Relaxed structures: C6H7FO3

In C6H7FO3, every F atom was replaced by Cl, Br or I. Each began in the structure of C6H7FO3, and the atoms and the lattice relaxed within its symmetry.

C6H7ClO3 (P1), relaxed in HSE06+D3 (VASP):
17
Lattice="5.5212 -0.1351 -0.0947 0.7716 5.429 -0.0361 2.3414 1.8934 5.3183" pbc="T T T"
C 1.174 1.504 0.026
O 1.465 0.109 0.2
H 4.083 4.642 0.238
C 2.866 0.205 0.288
O 3.069 2.439 1.196
C 1.623 2.241 1.302
H 1.088 3.164 1.509
C 3.212 1.038 1.556
H 4.176 0.804 2.003
C 1.979 1.269 2.438
Cl 7.23 5.28 2.913
H 4.037 3.474 3.227
H 2.267 1.843 3.311
C 4.472 3.721 4.196
H 4.814 4.754 4.209
O 5.579 2.828 4.451
H 7.98 3.388 5.024

C6H7ClO3 (P1), relaxed in rVV10 (our DFT code):
17
Lattice="5.4439 -0.1323 -0.0781 0.7616 5.358 -0.0422 2.3238 1.8605 5.275" pbc="T T T"
C 1.123 1.491 0.031
O 1.424 0.067 0.203
H 4.058 4.531 0.203
C 2.848 0.171 0.273
O 3.065 2.443 1.183
C 1.587 2.232 1.313
C 3.212 1.012 1.55
H 1.056 3.163 1.532
H 4.188 0.781 1.99
C 1.985 1.264 2.451
Cl 7.13 5.171 2.969
H 3.942 3.43 3.163
H 2.276 1.829 3.335
C 4.389 3.682 4.132
H 4.738 4.72 4.147
O 5.529 2.773 4.366
H 7.823 3.333 5.014

C6H7ClO3 (P1), relaxed in r2SCAN+D3(BJ) (our DFT code):
17
Lattice="5.5039 -0.1388 -0.0633 0.7636 5.3497 -0.0188 2.3618 1.876 5.2684" pbc="T T T"
C 1.157 1.448 0.038
O 1.49 0.057 0.225
C 2.892 0.194 0.3
H 4.125 4.563 0.267
O 3.045 2.451 1.179
C 1.596 2.216 1.301
H 6.548 2.992 1.438
C 3.227 1.051 1.56
H 4.201 0.852 2.004
C 1.995 1.273 2.448
Cl 7.238 5.168 3.002
H 4.023 3.398 3.182
H 2.268 1.862 3.315
C 4.458 3.666 4.145
H 4.775 4.707 4.152
O 5.598 2.801 4.398
H 7.961 3.276 5.024

C6H7BrO3 (P1), relaxed in rVV10 (our DFT code):
17
Lattice="5.5889 -0.1895 -0.1355 0.7277 5.4761 -0.064 2.311 1.8674 5.307" pbc="T T T"
C 1.169 1.435 -0.01
O 2.256 5.511 0.148
H 4.161 4.697 0.243
C 2.943 0.2 0.298
O 3.054 2.509 1.132
C 1.584 2.242 1.249
H 1.012 3.159 1.425
C 3.252 1.097 1.551
H 4.229 0.92 2.015
C 2.003 1.334 2.422
Br 7.201 5.17 2.983
H 4.004 3.353 3.155
H 2.247 1.934 3.296
C 4.424 3.641 4.126
H 4.73 4.693 4.121
O 5.598 2.786 4.402
H 7.999 3.175 4.937

C6H7BrO3 (P1), relaxed in r2SCAN+D3(BJ) (our DFT code):
17
Lattice="5.6412 -0.1963 -0.1177 0.7279 5.4647 -0.039 2.348 1.883 5.3158" pbc="T T T"
C 1.2 1.399 0.003
O 2.31 5.495 0.201
C 2.974 0.219 0.327
H 4.208 4.721 0.312
O 3.037 2.51 1.13
C 1.595 2.228 1.242
H 1.01 3.131 1.399
C 3.263 1.131 1.562
H 4.236 0.979 2.026
C 2.013 1.344 2.424
Br 7.302 5.174 3.026
H 4.079 3.317 3.196
H 2.245 1.967 3.278
H 4.768 4.674 4.139
C 4.489 3.623 4.158
O 5.656 2.807 4.453
H 2.486 3.326 5.092

C6H7IO3 (P1), relaxed in rVV10 (our DFT code) (doubtful: two programs disagree under rVV10):
17
Lattice="5.7772 -0.2609 -0.2109 0.6797 5.6354 -0.0907 2.304 1.8824 5.4089" pbc="T T T"
C 1.23 1.365 -0.046
O 2.338 5.636 0.159
C 3.059 0.243 0.345
H 4.28 4.928 0.317
O 3.043 2.595 1.056
C 1.588 2.26 1.172
H 0.968 3.155 1.289
C 3.302 1.22 1.553
H 4.279 1.11 2.038
C 2.026 1.43 2.395
I 7.31 5.217 3.027
H 2.225 2.096 3.233
H 4.086 3.232 3.222
H 4.723 4.643 4.138
C 4.475 3.578 4.187
O 5.686 2.8 4.517
H 2.463 3.239 5.132

C6H7IO3 (P1), relaxed in r2SCAN+D3(BJ) (our DFT code) (doubtful: two programs disagree under rVV10):
17
Lattice="5.8617 -0.2874 -0.1978 0.6657 5.6614 -0.0675 2.342 1.9029 5.4017" pbc="T T T"
C 1.266 1.35 -0.03
O 2.367 5.672 0.197
C 3.083 0.261 0.353
H 4.294 4.983 0.351
O 3.049 2.583 1.058
C 1.62 2.249 1.174
H 0.996 3.133 1.286
C 3.321 1.234 1.551
H 4.296 1.136 2.029
C 2.053 1.427 2.395
I 7.431 5.232 3.052
H 2.255 2.1 3.218
H 4.155 3.234 3.248
H 4.776 4.648 4.147
C 4.542 3.587 4.203
O 5.739 2.833 4.537
H 2.545 3.241 5.144
